Ta3NbC4 (C2/c)

Ta3NbC4 was derived from Ta3NbC4 (C2/m; itself made from TaC by substitution) by rearranging the Nb and Ta atoms into a pattern of space group C2/c.

PBE: plane-wave DFT (VASP), gave the structure
MACE-MPA-0: machine-learned potential, relaxed for itself

Computing times, on virtual CPUs of a shared server
Method | k-points | One run
PBE (VASP) | 7×6×6 | 3.7 min on 8 CPUs
SCAN (VASP) | 7×6×6 | 5.7 min on 12 CPUs
MACE-MPA-0 | n/a | under 1 s on 1 CPU
One run is the wall time to compute the 16-atom cell from scratch, at fixed geometry with those k-points, plus any analysis of its bands, orbitals and charges, which differs between methods.

The density of states is a broadened average over interpolated bands, and can be 20% or more from the value at the Fermi level itself. The formation energy's elemental references include diamond-cubic C. The k-mesh alone can make changes of about 3% in the density of states, so its trend here is hardly resolved.

data_Ta3NbC4
_symmetry_space_group_name_H-M 'C2/c'
_symmetry_Int_Tables_number 15
_cell_length_a 10.977
_cell_length_b 6.335
_cell_length_c 5.486
_cell_angle_alpha 90
_cell_angle_beta 109.49
_cell_angle_gamma 90
loop_
_atom_site_label
_atom_site_fract_x
_atom_site_fract_y
_atom_site_fract_z
C1 0.1255 0.3765 0.0014
C2 0.1263 0.1265 0.5
Nb1 0 0.1239 0.75
Ta1 0.2493 0.1251 0.2477
Ta2 0 0.3743 0.25

Formation energy (eV/atom): PBE gives −0.642, MACE-MPA-0 gives −0.618
Volume per atom (Å³): PBE gives 11.24, MACE-MPA-0 gives 11.25
Bulk modulus (GPa): MACE-MPA-0 gives 372
Density of states within 0.4 eV of E_F (states/eV per atom): PBE gives 0.33

It has no band gap in PBE, and the states at the Fermi level are mainly Ta d and Nb d.

At 0 K, MACE-MPA-0 finds no imaginary vibration in a supercell of 32 atoms.